Relaxed structures: KCuH2

In KCuH2, every H atom was replaced by F, Cl or I. Each began in the structure of KCuH2, and the atoms and the lattice relaxed within its symmetry.

KCuH2 (I-42d), relaxed in PBEsol+D3(BJ) (Quantum ESPRESSO):
{"group": "I-42d", "cell": {"a": 5.195, "c": 7.173}, "sites": [["Cu", "4b", 0, 0, 0.5], ["H", "8d", 0.0823, 0.25, 0.625], ["K", "4a", 0, 0, 0]]}

KCuH2 (I-42d), relaxed in HSE12+SOC (our DFT code):
{"group": "I-42d", "cell": {"a": 5.39, "c": 7.553}, "sites": [["Cu", "4b", 0, 0, 0.5], ["H", "8d", 0.0685, 0.25, 0.625], ["K", "4a", 0, 0, 0]]}

KCuH2 (I-42d), relaxed in rev-vdW-DF2 (CP2K):
{"group": "I-42d", "cell": {"a": 5.362, "c": 7.53}, "sites": [["Cu", "4b", 0, 0, 0.5], ["H", "8d", 0.0655, 0.25, 0.625], ["K", "4a", 0, 0, 0]]}

KCuF2 (I-42d), unstable to distortion according to a learned potential, relaxed in PBEsol (our DFT code):
{"group": "I-42d", "cell": {"a": 6.107, "c": 6.588}, "sites": [["Cu", "4b", 0, 0, 0.5], ["F", "8d", 0.1795, 0.25, 0.625], ["K", "4a", 0, 0, 0]]}

KCuF2 (I-42d), unstable to distortion according to a learned potential, relaxed in r2SCAN (our DFT code):
{"group": "I-42d", "cell": {"a": 6.139, "c": 6.511}, "sites": [["Cu", "4b", 0, 0, 0.5], ["F", "8d", 0.1805, 0.25, 0.625], ["K", "4a", 0, 0, 0]]}

KCuF2 (I-42d), unstable to distortion according to a learned potential, relaxed in PBEsol+D3(BJ) (Quantum ESPRESSO) (doubtful: it relaxed to a cell whose proportions differ from the given one's by over 8%):
{"group": "I-42d", "cell": {"a": 6.066, "c": 6.276}, "sites": [["Cu", "4b", 0, 0, 0.5], ["F", "8d", 0.183, 0.25, 0.625], ["K", "4a", 0, 0, 0]]}

KCuF2 (I-42d), unstable to distortion according to a learned potential, relaxed in MS1 (VASP):
{"group": "I-42d", "cell": {"a": 6.197, "c": 6.691}, "sites": [["Cu", "4b", 0, 0, 0.5], ["F", "8d", 0.1777, 0.25, 0.625], ["K", "4a", 0, 0, 0]]}

KCuF2 (I-42d), unstable to distortion according to a learned potential, relaxed in HSE12+SOC (our DFT code):
{"group": "I-42d", "cell": {"a": 6.119, "c": 6.943}, "sites": [["Cu", "4b", 0, 0, 0.5], ["F", "8d", 0.1845, 0.25, 0.625], ["K", "4a", 0, 0, 0]]}

KCuF2 (I-42d), unstable to distortion according to a learned potential, relaxed in rev-vdW-DF2 (CP2K):
{"group": "I-42d", "cell": {"a": 6.214, "c": 6.548}, "sites": [["Cu", "4b", 0, 0, 0.5], ["F", "8d", 0.1836, 0.25, 0.625], ["K", "4a", 0, 0, 0]]}

KCuCl2 (I-42d), relaxed in PBEsol (our DFT code):
{"group": "I-42d", "cell": {"a": 7.032, "c": 7.554}, "sites": [["Cl", "8d", 0.1624, 0.25, 0.625], ["Cu", "4b", 0, 0, 0.5], ["K", "4a", 0, 0, 0]]}

KCuCl2 (I-42d), relaxed in PBEsol+D3(BJ) (Quantum ESPRESSO) (doubtful: it relaxed to a cell whose proportions differ from the given one's by over 8%):
{"group": "I-42d", "cell": {"a": 6.978, "c": 7.087}, "sites": [["Cl", "8d", 0.168, 0.25, 0.625], ["Cu", "4b", 0, 0, 0.5], ["K", "4a", 0, 0, 0]]}

KCuCl2 (I-42d), relaxed in MS1 (VASP):
{"group": "I-42d", "cell": {"a": 7.145, "c": 7.801}, "sites": [["Cl", "8d", 0.1623, 0.25, 0.625], ["Cu", "4b", 0, 0, 0.5], ["K", "4a", 0, 0, 0]]}

KCuCl2 (I-42d), relaxed in HSE12+SOC (our DFT code):
{"group": "I-42d", "cell": {"a": 7.093, "c": 8.097}, "sites": [["Cl", "8d", 0.1681, 0.25, 0.625], ["Cu", "4b", 0, 0, 0.5], ["K", "4a", 0, 0, 0]]}

KCuCl2 (I-42d), relaxed in rev-vdW-DF2 (CP2K) (doubtful: it relaxed to a cell whose proportions differ from the given one's by over 8%):
{"group": "I-42d", "cell": {"a": 7.194, "c": 7.4}, "sites": [["Cl", "8d", 0.1694, 0.25, 0.625], ["Cu", "4b", 0, 0, 0.5], ["K", "4a", 0, 0, 0]]}

KCuI2 (I-42d), unstable to distortion according to a learned potential, relaxed in PBEsol (our DFT code) (doubtful: it relaxed to a cell whose proportions differ from the given one's by over 8%):
{"group": "I-42d", "cell": {"a": 7.888, "c": 8.675}, "sites": [["Cu", "4b", 0, 0, 0.5], ["I", "8d", 0.1632, 0.25, 0.625], ["K", "4a", 0, 0, 0]]}

KCuI2 (I-42d), unstable to distortion according to a learned potential, relaxed in r2SCAN (our DFT code):
{"group": "I-42d", "cell": {"a": 7.968, "c": 8.914}, "sites": [["Cu", "4b", 0, 0, 0.5], ["I", "8d", 0.1647, 0.25, 0.625], ["K", "4a", 0, 0, 0]]}

KCuI2 (I-42d), unstable to distortion according to a learned potential, relaxed in HSE12+SOC (our DFT code):
{"group": "I-42d", "cell": {"a": 7.906, "c": 9.578}, "sites": [["Cu", "4b", 0, 0, 0.5], ["I", "8d", 0.1665, 0.25, 0.625], ["K", "4a", 0, 0, 0]]}

KCuI2 (I-42d), unstable to distortion according to a learned potential, relaxed in rev-vdW-DF2 (CP2K) (doubtful: it relaxed to a cell whose proportions differ from the given one's by over 8%):
{"group": "I-42d", "cell": {"a": 8.094, "c": 8.576}, "sites": [["Cu", "4b", 0, 0, 0.5], ["I", "8d", 0.1719, 0.25, 0.625], ["K", "4a", 0, 0, 0]]}
